Triclinic CsLi2N from first principles

This crystal was built from CsH2N (P1) by replacing H by Li.

Method
Structure relaxed by PBEsol in the program Quantum ESPRESSO. Also run on that structure: the hybrid HSE06 (VASP) and the hybrid DD-RSH-CAM (VASP). Relaxed separately: r2SCAN (VASP).

Computing times, on virtual CPUs of a shared Intel Xeon server
Method | k-points | One run
PBEsol (Quantum ESPRESSO) | 6×5×5 | 82 s on 1 CPU
r2SCAN (VASP) | 6×5×5 | not given
r2SCAN (Quantum ESPRESSO) | 6×5×5 | 5.1 min on 2 CPUs
HSE06 (VASP) | 3×3×3 | not given
DD-RSH-CAM (VASP) | 3×3×3 | not given
One run is the wall time to compute the 4-atom cell from scratch, at fixed geometry with those k-points, plus any analysis of its bands, orbitals and charges, which differs between methods. One run of DD-RSH-CAM (VASP) leaves out the run for its permittivity.

An atom moved by 1.3 Å as the cell relaxed, so its bonds may not be those that it was built with. The cell's proportions changed by 101% as it relaxed. The relaxed crystal lies within 0.1 Å of the higher symmetry C2. In a test of crystals so near a higher symmetry, about one in twenty had stopped over 1 meV per atom short of its minimum. The DD-RSH-CAM k-mesh misses a band edge, which was reached by a step of 0.13 eV along the PBEsol bands. DD-RSH-CAM is a range-separated dielectric-dependent hybrid on PBE, with full exact exchange at short range and a share 1/ε∞ at long range. Its range is here the published mean, and isn't fitted. By the cell's electronic permittivity in PBEsol, 1/ε∞ is 14.6%.

Structure
Triclinic, P1 (No. 1), with a = 3.826 Å, b = 3.826 Å, c = 5.586 Å, α = 88.8°, β = 89.4°, γ = 87.7°
Li (0.285, 0.243, 0.505), (0.757, 0.716, 0.511)
N (0.260, 0.740, 0.509)
Cs (0.987, 0.013, 0.007)

Properties
Band gap (eV): PBEsol gives 0.67, HSE06 gives 1.43, r2SCAN gives 1.03, DD-RSH-CAM gives 1.62
Formation energy (eV/atom): PBEsol gives −0.150, r2SCAN gives −0.192
Volume per atom (Å³): PBEsol gives 20.42, r2SCAN gives 20.95
Harmonic-mean electron mass (m_e): PBEsol gives 0.237, r2SCAN gives 0.285
Harmonic-mean hole mass (m_e): PBEsol gives 1.35, r2SCAN gives 1.49
Highest TO phonon at Γ (cm⁻¹): PBEsol gives 698

In PBEsol the gap is indirect; the valence edge is mainly N p; the conduction edge is mainly Cs s and Li s. HLE17 in the program VASP has no result, as it failed a test of convergence. The machine-learned potential PET-OMAD-S has no result, as it relaxes the crystal to another structure.

Stability
At 0 K, PBEsol finds almost no stiffness against one strain.